Relaxed structures: In5As2Sb3

One point defect at a time was put into In5As2Sb3: Sb-on-In antisite (site 1 of 3); In vacancy (site 3 of 3). The perfect cell has 30 atoms. Its lattice was held, and the atoms relaxed.

A neutral Sb-on-In antisite (site 1 of 3) in In5As2Sb3 (C2/m), 30-atom cell, relaxed in PBEsol:
30
Lattice="0 -7.0916 0 -6.1415 -3.5458 0 0 2.3639 -17.549" pbc="T T T"
Sb -4.094 -4.725 -17.513
In -4.094 -7.091 -15.656
In -2.043 -3.543 -15.651
In -0.004 0.003 -15.651
As -2.038 -5.909 -14.081
As -4.094 -2.357 -14.083
As -0.009 -2.363 -14.081
In -4.094 -4.714 -12.534
In -0.012 -4.732 -12.535
In -2.035 -1.186 -12.535
Sb -4.094 -7.088 -10.651
Sb -2.044 -3.548 -10.571
Sb -0.003 -0.002 -10.571
In -6.101 -5.937 -8.787
In -2.088 -5.937 -8.787
In -4.094 -2.313 -8.792
Sb -4.094 -4.708 -6.957
Sb -0.02 -4.747 -6.948
Sb -2.027 -1.202 -6.948
Sb -4.094 -7.092 -5.089
In -6.14 -3.548 -5.011
In -2.049 -3.548 -5.011
As -6.13 -5.914 -3.461
As -2.059 -5.914 -3.461
As -4.094 -2.355 -3.459
In -6.119 -8.26 -1.866
In -4.094 -4.754 -1.864
In -2.07 -1.169 -1.866
Sb -0.002 -7.088 -0.019
Sb -2.045 -3.542 -0.019

A neutral Sb-on-In antisite (site 1 of 3) in In5As2Sb3 (C2/m), 30-atom cell, relaxed in r2SCAN:
30
Lattice="0 -7.1604 0 -6.2011 -3.5802 0 0 2.3868 -17.6205" pbc="T T T"
Sb -4.134 -4.776 -17.584
In -4.134 -7.162 -15.722
In -2.063 -3.578 -15.722
In -0.004 0.003 -15.722
As -2.056 -5.965 -14.137
As -4.134 -2.383 -14.136
As -0.011 -2.385 -14.137
In -4.134 -4.766 -12.587
In -0.009 -4.775 -12.59
In -2.058 -1.195 -12.59
Sb -4.134 -7.153 -10.682
Sb -2.066 -3.577 -10.608
Sb -0.001 0.003 -10.608
In -6.164 -5.989 -8.827
In -2.105 -5.989 -8.827
In -4.134 -2.34 -8.829
Sb -4.134 -4.769 -6.98
Sb -0.009 -4.788 -6.978
Sb -2.058 -1.208 -6.978
Sb -4.134 -7.161 -5.117
In -6.2 -3.581 -5.032
In -2.068 -3.581 -5.032
As -6.189 -5.973 -3.478
As -2.079 -5.973 -3.478
As -4.134 -2.381 -3.473
In -6.176 -8.34 -1.866
In -4.134 -4.803 -1.863
In -2.092 -1.18 -1.866
Sb -2.067 -3.579 -0.024
Sb 0 0.001 -0.024

A neutral In vacancy (site 3 of 3) in In5As2Sb3 (C2/m), 30-atom cell, relaxed in PBEsol:
29
Lattice="0 -7.0916 0 -6.1415 -3.5458 0 0 2.3639 -17.549" pbc="T T T"
Sb -4.149 -4.784 -17.516
Sb -2.143 -1.163 -17.512
Sb -4.787 -7.475 -16.205
In -2.129 -3.546 -15.663
In -0.057 -0.053 -15.657
As -6.093 -5.969 -14.158
As -4.139 -2.264 -14.168
As -1.966 -5.848 -14.121
In -4.115 -4.763 -12.626
In -0.055 -4.743 -12.553
In -2.104 -1.166 -12.626
Sb -2.146 -3.542 -10.671
Sb -0.051 -0.07 -10.681
Sb -4.176 -7.125 -10.638
In -2.098 -5.934 -8.848
In -4.182 -2.399 -8.8
In -0.068 -2.389 -8.8
Sb -4.146 -4.78 -6.978
Sb -0.098 -4.761 -6.974
Sb -2.137 -1.209 -6.997
In -0.081 -0.048 -5.102
In -4.176 -7.125 -5.027
In -2.134 -3.565 -5.027
As -2.066 -5.981 -3.446
As -4.256 -2.443 -3.448
As -0.091 -2.326 -3.446
In -2.219 -1.263 -1.975
In -4.116 -4.803 -1.927
In -0.091 -4.689 -1.929

A neutral In vacancy (site 3 of 3) in In5As2Sb3 (C2/m), 30-atom cell, relaxed in r2SCAN:
29
Lattice="0 -7.1604 0 -6.2011 -3.5802 0 0 2.3868 -17.6205" pbc="T T T"
Sb -4.191 -4.815 -17.593
Sb -2.154 -1.183 -17.588
Sb -4.827 -7.542 -16.248
In -2.187 -3.576 -15.705
In -0.07 -0.079 -15.705
As -6.122 -6.024 -14.225
As -4.166 -2.255 -14.232
As -1.918 -5.866 -14.15
In -4.155 -4.838 -12.649
In -0.027 -4.774 -12.571
In -2.143 -1.16 -12.65
Sb -4.226 -7.2 -10.659
Sb -2.178 -3.582 -10.722
Sb -0.063 -0.072 -10.716
In -2.122 -5.987 -8.876
In -4.212 -2.429 -8.839
In -0.079 -2.411 -8.835
Sb -4.201 -4.826 -7.009
Sb -0.097 -4.818 -7.015
Sb -2.163 -1.23 -7.021
In -4.22 -7.197 -5.08
In -2.155 -3.608 -5.085
In -0.079 -0.041 -5.139
As -2.087 -6.052 -3.465
As -0.103 -2.347 -3.471
As -4.309 -2.476 -3.441
In -4.138 -4.876 -1.973
In -0.105 -4.706 -1.973
In -2.254 -1.287 -1.997
